Relaxed structures: Zr2AlN

In Zr2AlN, one N atom in 8 was replaced by B or C. All runs used one cell of 32 atoms, in which the atoms and the lattice relaxed.

B substituting for N in Zr2AlN (P63/mmc), 1 in 8, relaxed in PBE (VASP):
{"group": "P-3m1", "cell": {"a": 6.545, "c": 14.446}, "sites": [["Al", "2d", "1/3", "2/3", 0.2476], ["Al", "6i", 0.1698, 0.3395, 0.7509], ["B", "1b", 0, 0, 0.5], ["N", "1a", 0, 0, 0], ["N", "3e", 0, 0.5, 0], ["N", "3f", 0, 0.5, 0.5], ["Zr", "2d", "1/3", "2/3", 0.5865], ["Zr", "2d", "1/3", "2/3", 0.9132], ["Zr", "6i", 0.1665, 0.333, 0.0882], ["Zr", "6i", 0.1695, 0.339, 0.4101]]}
